Relaxed structures: InGaAsP

In InGaAsP, every Ga atom was replaced by B or Al. Each began in the structure of InGaAsP, and the atoms and the lattice relaxed within its symmetry.

InAlAsP (Pmm2), held on the lattice of InGaAsP, relaxed in PBE (VASP):
{"group": "Pmm2", "cell": {"a": 4.111, "b": 4.14, "c": 5.882}, "sites": [["Al", "1d", 0.5, 0.5, 0.0084], ["As", "1c", 0.5, 0, 0.7727], ["In", "1a", 0, 0, 0.4908], ["P", "1b", 0, 0.5, 0.2281]]}
